Relaxed structures: Sr2NiWO6

In Sr2NiWO6, every Sr atom was replaced by Ca, Ba or Pb. Each began in the structure of Sr2NiWO6, and the atoms and the lattice relaxed within its symmetry.

Ca2NiWO6 (I4/m), spin-polarized, unstable to distortion according to a learned potential, relaxed in PBE (VASP):
{"group": "I4/m", "cell": {"a": 5.473, "c": 7.876}, "sites": [["Ca", "4d", 0, 0.5, 0.25], ["Ni", "2a", 0, 0, 0], ["O", "4e", 0, 0, 0.2555], ["O", "8h", 0.1763, 0.3068, 0.5], ["W", "2b", 0, 0, 0.5]]}

Ba2NiWO6 (Fm-3m), spin-polarized, relaxed in r2SCAN (VASP):
{"group": "Fm-3m", "cell": {"a": 8.078}, "sites": [["Ba", "8c", 0.25, 0.25, 0.25], ["Ni", "4a", 0, 0, 0], ["O", "24e", 0, 0, 0.2603], ["W", "4b", 0, 0, 0.5]]}

Ba2NiWO6 (Fm-3m), spin-polarized, relaxed in PBE (VASP):
{"group": "Fm-3m", "cell": {"a": 8.133}, "sites": [["Ba", "8c", 0.25, 0.25, 0.25], ["Ni", "4a", 0, 0, 0], ["O", "24e", 0, 0, 0.2605], ["W", "4b", 0, 0, 0.5]]}

Pb2NiWO6 (I4/m), spin-polarized, relaxed in PBE (VASP):
{"group": "I4/m", "cell": {"a": 5.637, "c": 8.096}, "sites": [["Ni", "2a", 0, 0, 0], ["O", "4e", 0, 0, 0.2593], ["O", "8h", 0.2023, 0.2797, 0.5], ["Pb", "4d", 0, 0.5, 0.25], ["W", "2b", 0, 0, 0.5]]}

Ca2NiWO6 (I4/m), held on the lattice of Sr2NiWO6, spin-polarized, relaxed in r2SCAN (VASP):
{"group": "I4/m", "cell": {"a": 5.556, "c": 7.954}, "sites": [["Ca", "4d", 0, 0.5, 0.25], ["Ni", "2a", 0, 0, 0], ["O", "4e", 0, 0, 0.2574], ["O", "8h", 0.1774, 0.3008, 0.5], ["W", "2b", 0, 0, 0.5]]}

Ca2NiWO6 (I4/m), held on the lattice of Sr2NiWO6, spin-polarized, relaxed in PBE (VASP):
{"group": "I4/m", "cell": {"a": 5.598, "c": 8.024}, "sites": [["Ca", "4d", 0, 0.5, 0.25], ["Ni", "2a", 0, 0, 0], ["O", "4e", 0, 0, 0.2578], ["O", "8h", 0.1747, 0.3023, 0.5], ["W", "2b", 0, 0, 0.5]]}
